AlIn5SbAs5 (P1)

AlIn5SbAs5 was derived from GaSb (R-3m) by replacing 83.3% of the Sb by As in an ordered pattern, then replacing Ga by In, then replacing 16.7% of the In by Al in an ordered pattern.

Our DFT code relaxed the cell in r2SCAN, with our DFT code's soft PAW datasets, plane waves to 500 eV, Gaussian smearing of 0.1 eV. A copy was also relaxed with the hybrid HSE06 (our DFT code).

Computing times, on virtual CPUs of a shared AMD EPYC server
Method | k-points | One run
r2SCAN (our DFT code) | 5×5×4 | 2.3 min on 2 CPUs
r2SCAN+SOC (our DFT code) | 5×5×4 | 2 min on 8 CPUs
HSE06 (our DFT code) | 5×5×4 | 2.5 min on 8 CPUs
One run is the wall time to compute the 12-atom cell from scratch, at fixed geometry with those k-points, plus any analysis of its bands, orbitals and charges, which differs between methods.

Spin-orbit coupling is left out of the properties listed below, though the crystal holds Sb.

data_AlIn5SbAs5
_symmetry_space_group_name_H-M 'P1'
_symmetry_Int_Tables_number 1
_cell_length_a 7.474
_cell_length_b 7.48
_cell_length_c 7.609
_cell_angle_alpha 70.83
_cell_angle_beta 80.57
_cell_angle_gamma 60.05
loop_
_atom_site_label
_atom_site_fract_x
_atom_site_fract_y
_atom_site_fract_z
Al1 0.9936 0.0746 0.7867
In1 0.3337 0.3964 0.8087
In2 0.6705 0.7296 0.8084
In3 0.3357 0.281 0.1975
In4 0.6853 0.584 0.1981
In5 0.9816 0.9445 0.1686
As1 0.6784 0.1091 0.6726
As2 0.0005 0.4297 0.6742
As3 0.3172 0.7851 0.6928
As4 0.6725 0.2184 0.3314
As5 0.0028 0.5573 0.3321
Sb1 0.328 0.8904 0.3289

Band gap (eV): r2SCAN gives 0.26, HSE06 gives 0.56
Formation energy (eV/atom): r2SCAN gives −0.221, HSE06 gives −0.199
Volume per atom (Å³): r2SCAN gives 29.01, HSE06 gives 29.00

The r2SCAN gap is so narrow that the bands may be crossed or inverted. PBEsol in our DFT code disagrees on the formation energy, giving −0.058 eV/atom. Local-orbital WC in the program PySCF disagrees on the band gap, giving 0.00 eV. The tight-binding model GFN1-xTB has no result, as it failed a test of convergence.

At 0 K, r2SCAN finds no imaginary vibration at the zone centre. Its r2SCAN energy of mixing from In6SbAs5 and Al6SbAs5 in the Cm structure is +5 meV/atom.